Relaxed structures: Mg2CdSe2Te

In Mg2CdSe2Te, every Cd atom was replaced by Zn, Hg or Pb. Each began in the structure of Mg2CdSe2Te, and the atoms and the lattice relaxed within its symmetry.

Mg2CdSe2Te (Cmc21), relaxed in PBEsol (VASP):
{"group": "Cmc2_1", "cell": {"a": 13.044, "b": 7.505, "c": 7.07}, "sites": [["Cd", "4a", 0, 0.317, 0.5238], ["Mg", "8b", 0.1776, 0.1563, 0.9995], ["Se", "8b", 0.1724, 0.1614, 0.635], ["Te", "4a", 0, 0.3227, 0.1271]]}

Mg2ZnSe2Te (Cmc21), relaxed in PBEsol (VASP):
{"group": "Cmc2_1", "cell": {"a": 12.633, "b": 7.366, "c": 6.944}, "sites": [["Mg", "8b", 0.1746, 0.1582, 0.0016], ["Se", "8b", 0.1631, 0.1688, 0.3723], ["Te", "4a", 0, 0.3419, 0.8549], ["Zn", "4a", 0, 0.3211, 0.4774]]}

Mg2ZnSe2Te (Cmc21), relaxed in r2SCAN (VASP):
{"group": "Cmc2_1", "cell": {"a": 12.68, "b": 7.381, "c": 6.965}, "sites": [["Mg", "8b", 0.1749, 0.158, 0.0019], ["Se", "8b", 0.1639, 0.1681, 0.3718], ["Te", "4a", 0, 0.34, 0.8559], ["Zn", "4a", 0, 0.3208, 0.4767]]}

Mg2HgSe2Te (Cmc21), relaxed in PBEsol (VASP):
{"group": "Cmc2_1", "cell": {"a": 13.047, "b": 7.506, "c": 7.112}, "sites": [["Hg", "4a", 0, 0.3226, 0.5192], ["Mg", "8b", 0.1792, 0.155, 0.9998], ["Se", "8b", 0.1727, 0.1611, 0.6377], ["Te", "4a", 0, 0.3192, 0.1259]]}

Mg2PbSe2Te (Cmc21), relaxed in PBEsol (VASP):
{"group": "Cmc2_1", "cell": {"a": 14.447, "b": 7.863, "c": 6.545}, "sites": [["Mg", "8b", 0.1794, 0.1545, 0.0067], ["Pb", "4a", 0, 0.3098, 0.5787], ["Se", "8b", 0.1866, 0.1558, 0.6169], ["Te", "4a", 0, 0.2879, 0.0939]]}

Mg2PbSe2Te (Cmc21), relaxed in r2SCAN (VASP):
{"group": "Cmc2_1", "cell": {"a": 14.421, "b": 7.811, "c": 6.733}, "sites": [["Mg", "8b", 0.1802, 0.154, 0.0028], ["Pb", "4a", 0, 0.3076, 0.5684], ["Se", "8b", 0.1892, 0.1539, 0.6251], ["Te", "4a", 0, 0.285, 0.0958]]}

Mg2PbSe2Te (Cmc21), held on the lattice of Mg2CdSe2Te, relaxed in HSE06 (VASP):
{"group": "Cmc2_1", "cell": {"a": 13.134, "b": 7.535, "c": 7.089}, "sites": [["Mg", "8b", 0.1816, 0.1568, 0.9958], ["Pb", "4a", 0, 0.2996, 0.5374], ["Se", "8b", 0.1935, 0.1405, 0.6453], ["Te", "4a", 0, 0.298, 0.1002]]}

Mg2PbSe2Te (Cmc21), held on the lattice of Mg2CdSe2Te, relaxed in PBEsol (VASP):
{"group": "Cmc2_1", "cell": {"a": 13.044, "b": 7.505, "c": 7.07}, "sites": [["Mg", "8b", 0.1817, 0.164, 0.9967], ["Pb", "4a", 0, 0.2911, 0.5336], ["Se", "8b", 0.1926, 0.134, 0.6473], ["Te", "4a", 0, 0.3092, 0.0983]]}

Mg2PbSe2Te (Cmc21), held on the lattice of Mg2CdSe2Te, relaxed in r2SCAN (VASP):
{"group": "Cmc2_1", "cell": {"a": 13.129, "b": 7.524, "c": 7.087}, "sites": [["Mg", "8b", 0.1819, 0.1578, 0.9962], ["Pb", "4a", 0, 0.2969, 0.5365], ["Se", "8b", 0.194, 0.1391, 0.6464], ["Te", "4a", 0, 0.2994, 0.0982]]}
